Relaxed structures: NiGe4

Biaxial strain was applied to NiGe4 in the (0001) plane. Positive strain is tensile. The atoms and the rest of the lattice relaxed, so that the only stress is the imposed one.

NiGe4 (P3121), -1% biaxial strain in the (0001) plane, relaxed in r2SCAN (VASP):
{"group": "P3_121", "cell": {"a": 6.039, "c": 7.817}, "sites": [["Ge", "3b", 0, 0.0744, "1/6"], ["Ge", "3b", 0, 0.6155, "1/6"], ["Ge", "6c", 0.2341, 0.4951, 0.9419], ["Ni", "3a", 0, 0.3104, "2/3"]]}

NiGe4 (P3121), -1% biaxial strain in the (0001) plane, relaxed in PBEsol (VASP):
{"group": "P3_121", "cell": {"a": 6.003, "c": 7.771}, "sites": [["Ge", "3b", 0, 0.0898, "1/6"], ["Ge", "3b", 0, 0.6237, "1/6"], ["Ge", "6c", 0.2331, 0.4992, 0.9375], ["Ni", "3a", 0, 0.3085, "2/3"]]}

NiGe4 (P3121), +1% biaxial strain in the (0001) plane, relaxed in r2SCAN (VASP):
{"group": "P3_121", "cell": {"a": 6.16, "c": 7.7}, "sites": [["Ge", "3b", 0, 0.0727, "1/6"], ["Ge", "3b", 0, 0.6196, "1/6"], ["Ge", "6c", 0.2349, 0.4945, 0.944], ["Ni", "3a", 0, 0.3119, "2/3"]]}

NiGe4 (P3121), +1% biaxial strain in the (0001) plane, relaxed in PBEsol (VASP):
{"group": "P3_121", "cell": {"a": 6.124, "c": 7.652}, "sites": [["Ge", "3b", 0, 0.0871, "1/6"], ["Ge", "3b", 0, 0.6268, "1/6"], ["Ge", "6c", 0.235, 0.4986, 0.9396], ["Ni", "3a", 0, 0.3096, "2/3"]]}

NiGe4 (P3121), +2% biaxial strain in the (0001) plane, relaxed in r2SCAN (VASP):
{"group": "P3_121", "cell": {"a": 6.221, "c": 7.651}, "sites": [["Ge", "3b", 0, 0.0717, "1/6"], ["Ge", "3b", 0, 0.6213, "1/6"], ["Ge", "6c", 0.2356, 0.4943, 0.9449], ["Ni", "3a", 0, 0.3124, "2/3"]]}

NiGe4 (P3121), +2% biaxial strain in the (0001) plane, relaxed in PBEsol (VASP):
{"group": "P3_121", "cell": {"a": 6.185, "c": 7.594}, "sites": [["Ge", "3b", 0, 0.086, "1/6"], ["Ge", "3b", 0, 0.6284, "1/6"], ["Ge", "6c", 0.2359, 0.4985, 0.9407], ["Ni", "3a", 0, 0.31, "2/3"]]}

NiGe4 (P3121), +2% biaxial strain in the (0001) plane, other dimensions held, relaxed in r2SCAN (VASP):
{"group": "P3_121", "cell": {"a": 6.221, "c": 7.751}, "sites": [["Ge", "3b", 0, 0.0687, "1/6"], ["Ge", "3b", 0, 0.6184, "1/6"], ["Ge", "6c", 0.2362, 0.4939, 0.9443], ["Ni", "3a", 0, 0.3121, "2/3"]]}

NiGe4 (P3121), +2% biaxial strain in the (0001) plane, other dimensions held, relaxed in PBEsol (VASP):
{"group": "P3_121", "cell": {"a": 6.185, "c": 7.708}, "sites": [["Ge", "3b", 0, 0.0838, "1/6"], ["Ge", "3b", 0, 0.626, "1/6"], ["Ge", "6c", 0.2362, 0.4981, 0.9397], ["Ni", "3a", 0, 0.3097, "2/3"]]}
